Crystal record: NbAlN2 (P-3m1)

NbAlN2 was built from NbMoN2 (P-3m1; itself made from MoN by substitution) by replacing Mo by Al.

How was it computed?
Our DFT code relaxed the cell in r2SCAN, with our DFT code's soft PAW datasets, plane waves to 500 eV, Gaussian smearing of 0.1 eV. A copy was also relaxed with PBE (VASP) and the machine-learned potential PET-OMat-S.

Computing times, on virtual CPUs of a shared Intel Xeon (Granite Rapids) server
Method | k-points | One run
r2SCAN (our DFT code) | 14×14×6 | 27 s on 1 CPU
r2SCAN (VASP) | 14×14×6 | not given
PBE (VASP) | 14×14×6 | not given
LAK (VASP) | 14×14×6 | not given
PET-OMat-S | n/a | under 1 s on 1 CPU
One run is the wall time to compute the 4-atom cell from scratch, at fixed geometry with those k-points, plus any analysis of its bands, orbitals and charges, which differs between methods.

The density of states is a broadened average over interpolated bands, and can be 20% or more from the value at the Fermi level itself. The Fermi velocity is from interpolated bands, which at times puts it 10 to 20% too low.

Where are the atoms?
data_NbAlN2
_symmetry_space_group_name_H-M 'P-3m1'
_symmetry_Int_Tables_number 164
_cell_length_a 2.89
_cell_length_b 2.89
_cell_length_c 5.334
_cell_angle_alpha 90
_cell_angle_beta 90
_cell_angle_gamma 120
loop_
_atom_site_label
_atom_site_fract_x
_atom_site_fract_y
_atom_site_fract_z
N1 0.6667 0.3333 0.217
Nb1 0 0 0.5
Al1 0 0 0

What does the calculation predict?
Formation energy (eV/atom): r2SCAN gives −1.150, PBE gives −0.998, PET-OMat-S gives −1.002
Volume per atom (Å³): r2SCAN gives 9.64, PBE gives 9.78, PET-OMat-S gives 9.88
Bulk modulus (GPa): PET-OMat-S gives 269
Density of states at E_F (states/eV per atom): r2SCAN gives 0.24, PBE gives 0.26
Mean Fermi velocity (10⁵ m/s): r2SCAN gives 4.6, PBE gives 4.4

It has no band gap in r2SCAN, and the states at the Fermi level are mainly Nb d and N p. With 19×19×8 k-points in place of 14×14×6, r2SCAN gives a mean Fermi velocity of 5.0 × 10⁵ m/s.

What is known of its stability?
At 0 K, PET-OMat-S finds no imaginary vibration in a supercell of 32 atoms.